Relaxed structures: K2Sn2Se5

Hydrostatic pressure was applied to K2Sn2Se5. The atoms and the lattice relaxed at each pressure.

K2Sn2Se5 (C2/c), relaxed in r2SCAN (VASP):
{"group": "C2/c", "cell": {"a": 11.666, "b": 8.23, "c": 12.088, "beta": 108.28}, "sites": [["K", "8f", 0.2312, 0.3318, 0.3193], ["Se", "4e", 0, 0.3207, 0.75], ["Se", "8f", 0.0185, 0.1369, 0.12], ["Se", "8f", 0.1949, 0.4536, 0.0378], ["Sn", "8f", 0.095, 0.1528, 0.9417]]}

K2Sn2Se5 (C2/c), at 1.5 GPa, relaxed in r2SCAN (VASP):
{"group": "C2/c", "cell": {"a": 11.47, "b": 7.957, "c": 11.983, "beta": 108.12}, "sites": [["K", "8f", 0.2336, 0.3362, 0.3192], ["Se", "4e", 0, 0.3334, 0.75], ["Se", "8f", 0.0215, 0.1384, 0.123], ["Se", "8f", 0.1947, 0.4607, 0.0403], ["Sn", "8f", 0.0942, 0.1563, 0.9406]]}

K2Sn2Se5 (C2/c), at 1.5 GPa, relaxed in LDA (VASP):
{"group": "C2/c", "cell": {"a": 11.194, "b": 7.724, "c": 11.689, "beta": 107.49}, "sites": [["K", "8f", 0.2373, 0.3389, 0.3202], ["Se", "4e", 0, 0.3467, 0.75], ["Se", "8f", 0.0228, 0.1414, 0.1282], ["Se", "8f", 0.1921, 0.4672, 0.0428], ["Sn", "8f", 0.094, 0.1581, 0.9389]]}

K2Sn2Se5 (C2/c), at 3 GPa, relaxed in r2SCAN (VASP):
{"group": "C2/c", "cell": {"a": 11.297, "b": 7.774, "c": 11.888, "beta": 107.91}, "sites": [["K", "8f", 0.2355, 0.3391, 0.3189], ["Se", "4e", 0, 0.3418, 0.75], ["Se", "8f", 0.0228, 0.1403, 0.1248], ["Se", "8f", 0.1939, 0.4661, 0.0414], ["Sn", "8f", 0.0937, 0.1584, 0.9397]]}

K2Sn2Se5 (C2/c), at 3 GPa, relaxed in LDA (VASP):
{"group": "C2/c", "cell": {"a": 11.014, "b": 7.569, "c": 11.614, "beta": 107.26}, "sites": [["K", "8f", 0.2392, 0.3418, 0.3197], ["Se", "4e", 0, 0.354, 0.75], ["Se", "8f", 0.0237, 0.1441, 0.1294], ["Se", "8f", 0.1906, 0.4725, 0.0432], ["Sn", "8f", 0.0937, 0.1595, 0.9378]]}

K2Sn2Se5 (C2/c), at 4.5 GPa, relaxed in r2SCAN (VASP):
{"group": "C2/c", "cell": {"a": 11.147, "b": 7.631, "c": 11.805, "beta": 107.68}, "sites": [["K", "8f", 0.2372, 0.3414, 0.3182], ["Se", "4e", 0, 0.3483, 0.75], ["Se", "8f", 0.0234, 0.1422, 0.1262], ["Se", "8f", 0.193, 0.4707, 0.0418], ["Sn", "8f", 0.0933, 0.16, 0.9389]]}

K2Sn2Se5 (C2/c), at 4.5 GPa, relaxed in LDA (VASP):
{"group": "C2/c", "cell": {"a": 10.854, "b": 7.449, "c": 11.547, "beta": 107.01}, "sites": [["K", "8f", 0.2408, 0.3441, 0.3188], ["Se", "4e", 0, 0.3595, 0.75], ["Se", "8f", 0.0239, 0.1467, 0.1302], ["Se", "8f", 0.1891, 0.4771, 0.0431], ["Sn", "8f", 0.0935, 0.1605, 0.9369]]}
